K2Pb2AsP (R3m)

K2Pb2AsP was derived from CsPbAs (R3m) by making a 1 + 1 superlattice of As and P (0001) planes (on the ordered crystal's own axes), then replacing Cs by K.

We optimised the atoms and lattice with plane-wave HSE06 in VASP, keeping the symmetry. We then ran G0W0@PBE (VASP) on the result. For comparison we relaxed it with r2SCAN (VASP).

Computing times, on virtual CPUs of a shared Intel Xeon server
Method | k-points | One run
HSE06 (VASP) | 4×4×4 | 7.2 min on 16 CPUs
r2SCAN (VASP) | 7×7×7 | 5.3 min on 1 CPU
r2SCAN+rVV10 (VASP) | 7×7×7 | 7.2 min on 1 CPU
G0W0@PBE (VASP) | 4×4×4 | 19 min on 16 CPUs
evGW0@r2SCAN (VASP) | 3×3×3 | 16 min on 16 CPUs
One run is the wall time to compute the 6-atom cell from scratch, at fixed geometry with those k-points, plus any analysis of its bands, orbitals and charges, which differs between methods. Semilocal runs correct the energies, forces and stresses of HSE06 (VASP) for a coarse k-mesh, and a single run's time leaves them out.

The G0W0@PBE k-mesh misses a band edge, which was reached by a step of 0.25 eV along the r2SCAN bands. Spin-orbit coupling is left out of the properties listed below, though the crystal holds Pb. The formation energy's elemental references include orthorhombic P. The HSE06 k-mesh is coarse, which can put its gap about 0.05 eV off.

Property | HSE06 | G0W0@PBE | r2SCAN
Band gap (eV) | 0.70 | 0.44 | 0.59
Formation energy (eV/atom) | −0.341 | n/a | −0.431
Volume per atom (Å³) | 32.74 | n/a | 32.60
Harmonic-mean electron mass (m_e) | 0.156 | n/a | 0.217
Harmonic-mean hole mass (m_e) | 0.42 | n/a | 0.46

In HSE06 the gap is indirect. The self-consistent evGW0@r2SCAN in the program VASP gives a band gap of 0.43 eV.

At 0 K, the machine-learned potential SevenNet-l3i5 finds no imaginary vibration in a supercell of 24 atoms.

data_K2Pb2AsP
_symmetry_space_group_name_H-M 'R3m'
_symmetry_Int_Tables_number 160
_cell_length_a 4.198
_cell_length_b 4.198
_cell_length_c 38.607
_cell_angle_alpha 90
_cell_angle_beta 90
_cell_angle_gamma 120
loop_
_atom_site_label
_atom_site_fract_x
_atom_site_fract_y
_atom_site_fract_z
P1 0 0 0.8899
As1 0 0 0.3893
K1 0 0 0.9998
K2 0 0 0.5022
Pb1 0 0 0.2567
Pb2 0 0 0.7585